Relaxed structures: HfVSnS6

In HfVSnS6, every V atom was replaced by Nb, Ta or W. Each began in the structure of HfVSnS6, and the atoms and the lattice relaxed within its symmetry.

HfTaSnS6 (Cm), held on the lattice of HfVSnS6, relaxed in rev-vdW-DF2 (VASP):
{"group": "Cm", "cell": {"a": 13.08, "b": 3.523, "c": 8.392, "beta": 104.11}, "sites": [["Hf", "2a", 0.4944, 0.5, 0.9964], ["S", "2a", 0.0283, 0.5, 0.7947], ["S", "2a", 0.1481, 0, 0.5448], ["S", "2a", 0.1917, 0, 0.1195], ["S", "2a", 0.2989, 0.5, 0.8611], ["S", "2a", 0.3679, 0.5, 0.4836], ["S", "2a", 0.4644, 0, 0.1934], ["Sn", "2a", 0.167, 0.5, 0.329], ["Ta", "2a", 0.3394, 0, 0.6775]]}
